Relaxed structures: RbSmS2

Films of RbSmS2 with (11-20) faces were cut to different thicknesses. Each has the bulk's composition, and bare surfaces. The in-plane lattice was held at the bulk's, and all atoms relaxed.

RbSmS2 (R-3m), spin-polarized, relaxed in PBEsol (VASP):
{"group": "R-3m", "cell": {"a": 4.136, "c": 22.496}, "sites": [["Rb", "3a", 0, 0, 0], ["S", "6c", 0, 0, 0.2311], ["Sm", "3b", 0, 0, 0.5]]}

The (11-20) surface of RbSmS2 (R-3m), 6.2 Å film, spin-polarized, relaxed in PBEsol (VASP):
12
Lattice="7.8703 0.0001 0 -2.1736 6.826 0 0 0 17.1356" pbc="T T F"
Rb -1.087 3.413 6.311
S 1.943 1.735 6.544
S 3.754 5.091 6.544
Sm 3.935 0 6.749
Rb 0 0 8.568
S 5.078 1.665 8.568
Sm 2.848 3.413 8.568
S 0.618 5.162 8.568
Sm 3.935 0 10.387
S 1.943 1.735 10.592
S 3.754 5.091 10.592
Rb -1.087 3.413 10.825
